Crystal record: La4Y6PdPt3 (P1)

La4Y6PdPt3 was derived from La2Y3Pt2 (C2/m) by replacing 25% of the Pt by Pd in an ordered pattern.

Method
The geometry is from PBEsol (Quantum ESPRESSO, 45 Ry cutoff). Values from the machine-learned potential PET-OMat-S and r2SCAN (VASP) follow a separate relaxation.

Computing times, on virtual CPUs of a shared Intel Xeon server
Method | k-points | One run
PBEsol (Quantum ESPRESSO) | 5×4×4 | 8.7 min on 16 CPUs
r2SCAN (VASP) | 5×4×4 | not given
PET-OMat-S | n/a | under 1 s on 1 CPU
One run is the wall time to compute the 14-atom cell from scratch, at fixed geometry with those k-points, plus any analysis of its bands, orbitals and charges, which differs between methods.

The density of states is a broadened average over interpolated bands, and can be 20% or more from the value at the Fermi level itself.

Structure
The crystal is triclinic (P1). Its primitive cell in extended XYZ format, in Å:
14
Lattice="-6.2435 1.8605 0.0074 -0.004 7.4287 -0.0031 -2.1115 -1.8526 -8.1634" pbc="T T T"
Y -8.347 0.022 -8.15
Y -8.348 3.708 -8.146
Y -2.463 5.575 -4.628
Y -2.454 1.863 -4.613
Y -5.9 1.872 -3.553
Y -5.894 5.563 -3.552
La -4.926 0.005 -6.679
La -4.932 3.727 -6.678
La -3.453 7.452 -1.495
La -3.442 3.69 -1.486
Pd -1.107 5.57 -1.957
Pt -1.099 1.859 -1.979
Pt -7.248 1.863 -6.174
Pt -7.254 5.581 -6.18

Properties
Property | PBEsol | PET-OMat-S | r2SCAN
Formation energy (eV/atom) | −0.670 | −0.705 | n/a
Volume per atom (Å³) | 27.05 | 28.50 | 28.58
Bulk modulus (GPa) | n/a | 45 | n/a
Density of states within 0.4 eV of E_F (states/eV per atom) | 1.13 | n/a | 1.11

It has no band gap in PBEsol.

Stability
At 0 K, PET-OMat-S finds no imaginary vibration in a supercell of 28 atoms.